Tetragonal LaPdZnGa2 from first principles

LaPdZnGa2 was modelled from LaCuZnGa2 (I-4m2) by replacing Cu by Pd.

How was it computed?
We optimised the atoms and lattice with plane-wave r2SCAN, keeping the symmetry. For comparison we relaxed it with the hybrid HSE06.

Computing times, on virtual CPUs of a shared AMD EPYC server
Method | k-points | One run
r2SCAN | 10×10×10 | 95 s on 1 CPU
r2SCAN+D3(BJ)-ATM | 10×10×10 | 68 s on 1 CPU
HSE06 | 8×8×8 | 1.7 min on 6 CPUs
HSE12+SOC | 8×8×8 | 6.2 min on 16 CPUs
One run is the wall time to compute the 5-atom cell from scratch, at fixed geometry with those k-points, plus any analysis of its bands, orbitals and charges, which differs between methods.

The plasma energy is the unscreened one, from the bands' slopes on the Fermi surface, which was sampled on a fine grid of its own, and not on the k-mesh. It is not the plasmon's energy, which is shifted by transitions between bands. Among metals that have been measured, Drude fits to optical data mostly come within 10% of such values for simple and noble metals. They are up to about 40% lower for transition metals and their compounds, and lower still for strongly correlated ones. The mean over directions is a root mean square. The product ρλ of resistivity and mean free path follows from the Fermi surface alone, which was sampled on a fine grid of its own, and not on the k-mesh. It assumes one mean free path λ for all electrons, and gives neither ρ nor λ by itself. The smaller it is, the less resistivity a thin film's or wire's surfaces add. As a guide to real films it is rough: among metals that have been measured, fits to resistivity against thickness match it for some, and are larger for most, at times tenfold. The mean over directions is a harmonic one. HSE06 tends to make a metal's bands too wide and its moments too large, so a GGA is often nearer to measurement.

Where are the atoms?
The crystal is tetragonal (I-4m2). Its primitive cell in fractional coordinates:
a, b, c = 4.376, 4.376, 5.981 Å; α, β, γ = 111.46°, 111.46°, 90°
Pd 0.25 0.75 0.5
Zn 0.75 0.25 0.5
Ga 0.6229 0.6229 0.2458
Ga 0.3771 0.3771 0.7542
La 0 0 0

What is known of its stability?
At 0 K, HSE06 finds no imaginary vibration at the zone centre, though the machine-learned potential PET-OMat-S finds a vibration that is very soft or unstable.

What does the calculation predict?
Property | Method and value
Formation energy (eV/atom) | r2SCAN gives −0.705, HSE06 gives −0.750
Volume per atom (Å³) | r2SCAN gives 19.60, HSE06 gives 19.84
Drude plasma energy (mean over directions), in eV | r2SCAN gives 5.04
Resistivity times mean free path, ρλ (mean over directions), in 10⁻¹⁶ Ω m² | r2SCAN gives 12.3

It has no band gap in r2SCAN. It has none in HSE06 or HSE12+SOC either.